Computed properties of Sn2FeNbO6 (Amm2)

This crystal was modelled from Ba2FeNbO6 (Amm2; itself made from BaTiO3 by substitution) by replacing Ba by Sn.

How was it computed?
The geometry is from PBE (VASP, 520 eV cutoff) under symmetry constraints. Values from the machine-learned potential PET-OMat-S follow a separate relaxation.

Computing times, on virtual CPUs of a shared server
Method | k-points | One run
PBE (VASP) | 4×9×9 | 4.1 min on 8 CPUs
PET-OMat-S | n/a | under 1 s on 1 CPU
One run is the wall time to compute the 10-atom cell from scratch, at fixed geometry with those k-points, plus any analysis of its bands, orbitals and charges, which differs between methods.

A machine-learned potential finds that this structure, once disturbed, distorts and gains at least 5 meV per atom. The spins were started parallel, and another order may lie lower.

Where are the atoms?
data_Sn2FeNbO6
_symmetry_space_group_name_H-M 'Amm2'
_symmetry_Int_Tables_number 38
_cell_length_a 7.816
_cell_length_b 5.886
_cell_length_c 6.082
_cell_angle_alpha 90
_cell_angle_beta 90
_cell_angle_gamma 90
loop_
_atom_site_label
_atom_site_fract_x
_atom_site_fract_y
_atom_site_fract_z
O1 0 0.2283 0.1955
O2 0.2544 0 0.4461
O3 0.5 0.2544 0.2211
Fe1 0 0 0.5292
Nb1 0.5 0 0.5328
Sn1 0.2189 0 0.0863

Nb has 6 O at 1.84 to 2.42 Å; Fe has 6 O at 1.89 to 2.43 Å; Sn has 3 O at 2.21 to 2.27 Å.

What does the calculation predict?
Property | Method and value
Band gap (eV) | PBE gives 0.27
Formation energy (eV/atom) | PBE gives −1.699
Spin moment per atom (μB) | PBE gives 0.50
Volume per atom (Å³) | PBE gives 13.99, PET-OMat-S gives 13.91

The PBE gap is so narrow that the bands may be crossed or inverted.

What is known of its stability?
At 0 K, PET-OMat-S finds it unstable against strain.